Relaxed structures: Al2AsSb

In Al2AsSb, every Al atom was replaced by Ga or In. Each began in the structure of Al2AsSb, and the atoms and the lattice relaxed within its symmetry.

Ga2AsSb (R3m), held on the lattice of Al2AsSb, relaxed in PBEsol (Quantum ESPRESSO):
{"group": "R3m", "cell": {"a": 4.184, "c": 41.051}, "sites": [["As", "3a", 0, 0, 0.5602], ["As", "3a", 0, 0, 0.8148], ["Ga", "3a", 0, 0, 0.0003], ["Ga", "3a", 0, 0, 0.2452], ["Ga", "3a", 0, 0, 0.4999], ["Ga", "3a", 0, 0, 0.7549], ["Sb", "3a", 0, 0, 0.0647], ["Sb", "3a", 0, 0, 0.3101]]}
